Relaxed structures: CaSi2

Films of CaSi2 with (11-20) faces were cut to different thicknesses. Each has the bulk's composition, and bare surfaces. The in-plane lattice was held at the bulk's, and all atoms relaxed.

CaSi2 (P-3m1), relaxed in PBEsol (Quantum ESPRESSO):
{"group": "P-3m1", "cell": {"a": 3.875, "c": 4.793}, "sites": [["Ca", "1a", 0, 0, 0], ["Si", "2d", "1/3", "2/3", 0.4145]]}

The (11-20) surface of CaSi2 (P-3m1), 3.9 Å film, relaxed in PBEsol (Quantum ESPRESSO):
6
Lattice="4.793 0 0 0 6.7112 0 0 0 14.9388" pbc="T T F"
Si 2.197 1.143 6.457
Si 2.596 5.568 6.457
Ca 0 3.356 6.61
Ca 0 0 8.328
Si 2.596 2.212 8.482
Si 2.197 4.499 8.482

The (11-20) surface of CaSi2 (P-3m1), 7.8 Å film, relaxed in PBEsol (Quantum ESPRESSO):
12
Lattice="4.793 0 0 0 6.7112 0 0 0 18.8163" pbc="T T F"
Si 2.397 1.196 6.257
Si 2.396 5.515 6.257
Ca 0 3.356 6.37
Ca 0 0 8.178
Si 2.39 2.175 8.368
Si 2.403 4.536 8.368
Si 2.403 1.18 10.448
Si 2.39 5.531 10.448
Ca 0 3.356 10.639
Ca 0 0 12.447
Si 2.396 2.16 12.559
Si 2.397 4.552 12.559

The (11-20) surface of CaSi2 (P-3m1), 11.6 Å film, relaxed in PBEsol (Quantum ESPRESSO):
18
Lattice="4.793 0 0 0 6.7112 0 0 0 22.6938" pbc="T T F"
Si 2.424 1.178 6.292
Si 2.369 5.533 6.292
Ca 0 3.356 6.381
Ca 0 0 8.2
Si 2.177 2.191 8.397
Si 2.616 4.52 8.397
Ca 0 3.356 10.318
Si 2.82 1.112 10.389
Si 1.973 5.599 10.389
Si 1.973 2.243 12.305
Si 2.82 4.468 12.305
Ca 0 0 12.376
Si 2.616 1.164 14.297
Si 2.177 5.547 14.297
Ca 0 3.356 14.494
Ca 0 0 16.313
Si 2.369 2.178 16.402
Si 2.424 4.534 16.402

The (11-20) surface of CaSi2 (P-3m1), 15.5 Å film, relaxed in PBEsol (Quantum ESPRESSO):
24
Lattice="4.793 0 0 0 6.7112 0 0 0 26.5713" pbc="T T F"
Si 2.423 1.178 6.303
Si 2.37 5.534 6.303
Ca 0 3.356 6.383
Ca 0 0 8.187
Si 2.142 2.199 8.405
Si 2.651 4.512 8.405
Ca 0 3.356 10.321
Si 2.83 1.108 10.378
Si 1.963 5.603 10.378
Ca 0 0 12.324
Si 1.998 2.23 12.308
Si 2.795 4.482 12.308
Ca 0 3.356 14.247
Si 2.795 1.126 14.263
Si 1.998 5.585 14.263
Si 1.963 2.247 16.193
Si 2.83 4.464 16.193
Ca 0 0 16.25
Si 2.651 1.156 18.166
Si 2.142 5.555 18.166
Ca 0 3.356 18.384
Ca 0 0 20.188
Si 2.37 2.178 20.268
Si 2.423 4.533 20.268
